Relaxed structures: GaAl2P3

In GaAl2P3, one Al atom in 8 (site 2 of 4) was replaced by Zn, Ge or Sn. All runs used one cell of 24 atoms, in which the atoms and the lattice relaxed.

Zn substituting for Al (site 2 of 4) in GaAl2P3 (P1), 1 in 8, relaxed in PBE:
24
Lattice="0.0028 -3.871 -6.4142 0.0045 -3.8707 6.414 -10.0644 -1.926 -0.0014" pbc="T T T"
P -7.821 -5.796 -5.614
Al -7.804 -5.797 -3.218
Al -1.113 -5.803 -3.197
Al -4.479 -3.885 -3.224
P -8.939 -7.727 -2.401
P -5.592 -5.802 -2.405
P -8.943 -3.869 -2.402
P -2.24 -3.87 -2.4
Ga -8.934 -7.716 -0.007
Ga -2.245 -7.745 -0.008
Zn -5.594 -5.803 -0.043
Ga -8.933 -3.882 -0.008
Ga -2.249 -3.869 -0.005
Al -5.569 -1.932 -0.011
P -4.469 -7.725 0.812
P -7.815 -5.798 0.824
P -1.117 -5.806 0.816
P -4.472 -3.877 0.812
P -1.113 -1.933 0.818
Al -7.825 -5.796 3.207
Al -1.114 -5.805 3.215
Al -4.478 -3.846 3.189
P -5.581 -5.802 4.011
P -2.238 -3.87 4.013

Ge substituting for Al (site 2 of 4) in GaAl2P3 (P1), 1 in 8, relaxed in PBE:
24
Lattice="-0.0095 -3.9097 -6.3914 -0.0055 -3.8987 6.3847 -10.1061 -1.9717 -0.0048" pbc="T T T"
P -7.87 -5.875 -5.594
Al -7.881 -5.874 -3.201
Al -1.139 -5.865 -3.202
Al -4.492 -3.927 -3.182
P -8.996 -7.827 -2.419
P -5.632 -5.872 -2.41
P -8.985 -3.923 -2.412
P -2.245 -3.907 -2.411
Ga -9.009 -7.836 -0.028
Ga -2.253 -7.815 -0.014
Ge -5.612 -5.869 0.029
Ga -8.988 -3.912 -0.017
Ga -2.235 -3.895 -0.018
Al -5.635 -1.961 -0.027
P -4.497 -7.887 0.813
P -7.908 -5.884 0.805
P -1.144 -5.857 0.797
P -4.482 -3.849 0.813
P -1.119 -1.953 0.803
Al -7.872 -5.872 3.195
Al -1.131 -5.851 3.188
Al -4.486 -3.9 3.203
P -5.615 -5.861 3.968
P -2.245 -3.903 3.983

Sn substituting for Al (site 2 of 4) in GaAl2P3 (P1), 1 in 8, relaxed in PBE:
24
Lattice="-0.0158 -3.9462 -6.4177 -0.0089 -3.9282 6.4067 -10.1733 -2.0008 -0.0083" pbc="T T T"
P -7.936 -5.944 -5.647
Al -7.962 -5.939 -3.248
Al -1.153 -5.917 -3.215
Al -4.51 -3.971 -3.194
P -5.69 -5.926 -2.52
P -9.069 -7.895 -2.426
P -9.053 -3.98 -2.423
P -2.255 -3.943 -2.423
Al -5.683 -1.982 -0.05
Ga -9.111 -7.927 -0.029
Ga -2.247 -7.898 -0.021
Ga -9.066 -3.951 -0.022
Ga -2.207 -3.916 -0.024
Sn -5.649 -5.91 0.058
P -4.472 -8.06 0.835
P -1.177 -5.918 0.799
P -4.435 -3.774 0.843
P -1.116 -1.967 0.811
P -8.094 -5.951 0.852
Al -7.957 -5.929 3.233
Al -1.145 -5.902 3.198
Al -4.502 -3.93 3.219
P -5.659 -5.913 3.951
P -2.252 -3.937 3.997
